LaRhGa6 (P4/mmm)

LaRhGa6 was built from LaAgGa6 (P4/mmm) by replacing Ag by Rh.

Structure relaxed by r2SCAN in a DFT program. Relaxed separately: PBEsol and the machine-learned potential PET-OMAD-S.

Computing times, on virtual CPUs of a shared AMD EPYC server
Method | k-points | One run
r2SCAN | 9×9×5 | 55 s on 1 CPU
PBEsol | 9×9×5 | 30 s on 1 CPU
r2SCAN+SOC | 9×9×5 | 2.2 min on 12 CPUs
HSE06 | 7×7×4 | 54 s on 4 CPUs
HSE03 | 7×7×4 | 52 s on 4 CPUs
PET-OMAD-S | n/a | under 1 s on 1 CPU
One run is the wall time to compute the 8-atom cell from scratch, at fixed geometry with those k-points, plus any analysis of its bands, orbitals and charges, which differs between methods.

The resistivity is only the part that phonons cause in a perfect, ordered crystal, by the Boltzmann equation with harmonic phonons and no thermal expansion. In tests, half of 74 compounds measured 1.1 to 2 times r2SCAN's value, or 1.2 to 2.1 times PBEsol's, in part from their defects. A quarter measured more, carbides often several times as much, and a few about a third less than was computed. The mean over directions is the inverse of the mean conductivity, and is near a polycrystal's value.

data_LaRhGa6
_symmetry_space_group_name_H-M 'P4/mmm'
_symmetry_Int_Tables_number 123
_cell_length_a 4.31
_cell_length_b 4.31
_cell_length_c 8.056
_cell_angle_alpha 90
_cell_angle_beta 90
_cell_angle_gamma 90
loop_
_atom_site_label
_atom_site_fract_x
_atom_site_fract_y
_atom_site_fract_z
Ga1 0.5 0.5 0.1506
Ga2 0 0.5 0.3335
Rh1 0 0 0.5
La1 0 0 0

Formation energy (eV/atom): r2SCAN gives −0.608, PBEsol gives −0.573, PET-OMAD-S gives −0.507
Volume per atom (Å³): r2SCAN gives 18.70, PBEsol gives 18.36, PET-OMAD-S gives 18.40
Resistivity from phonons at 300 K (mean over directions), in μΩ cm: r2SCAN gives 21.7, PBEsol gives 20.3
Bulk modulus (GPa): PBEsol gives 94, PET-OMAD-S gives 81

It has no band gap in r2SCAN. It has none in HSE06 or HSE03 either.

At 0 K, r2SCAN finds no imaginary vibration in a supercell of 144 atoms, though PET-OMAD-S finds it unstable, with imaginary vibration in a supercell of 32 atoms (down to 40i cm⁻¹).